Hexagonal YPtMg from first principles

This crystal was derived from YPtIn (P-62m) by replacing In by Mg.

Method
We optimised the atoms and lattice with plane-wave r2SCAN in VASP, keeping the symmetry. For comparison we relaxed it with PBEsol (GPAW), the machine-learned potential PET-OMat-S and LDA (VASP).

Computing times, on virtual CPUs of a shared Intel Xeon server
Method | k-points | One run
r2SCAN (VASP) | 5×5×8 | not given
PBEsol (GPAW) | 5×5×8 | 3 min on 2 CPUs
LDA (VASP) | 5×5×8 | not given
LAK (VASP) | 5×5×8 | not given
PET-OMat-S | n/a | under 1 s on 1 CPU
One run is the wall time to compute the 9-atom cell from scratch, at fixed geometry with those k-points, plus any analysis of its bands, orbitals and charges, which differs between methods.

The density of states is a broadened average over interpolated bands, and can be 20% or more from the value at the Fermi level itself.

Structure
The crystal is hexagonal (P-62m). Its primitive cell in POSCAR format:
YPtMg
1.0
7.3297 0 0
-3.6649 6.3477 0
0 0 4.1024
Y Mg Pt
3 3 3
Direct
0.4096 0 0.5
0 0.4096 0.5
0.5904 0.5904 0.5
0.7559 0 0
0.2441 0.2441 0
0 0.7559 0
0 0 0.5
0.6667 0.3333 0
0.3333 0.6667 0

Stability
At 0 K, PET-OMat-S finds no imaginary vibration in a supercell of 18 atoms.

Properties
Formation energy (eV/atom): r2SCAN gives −1.036, PBEsol gives −0.917, PET-OMat-S gives −0.964, LDA gives −0.961
Volume per atom (Å³): r2SCAN gives 21.21, PBEsol gives 20.72, PET-OMat-S gives 21.45, LDA gives 20.18
Bulk modulus (GPa): PET-OMat-S gives 83
Density of states at E_F (states/eV per atom): r2SCAN gives 0.71, PBEsol gives 0.75, LDA gives 0.75

It has no band gap in r2SCAN, and the states at the Fermi level are mainly Y d and Pt p.

Experiment
The measured lattice constant a is 7.306 Å (Reimann et al., 2021), while r2SCAN gives 7.330 Å. The measured lattice constant c is 4.076 Å (Reimann et al., 2021), while r2SCAN gives 4.102 Å. The measured volume per atom is 20.94 Å³ (Reimann et al., 2021), while r2SCAN gives 21.21 Å³.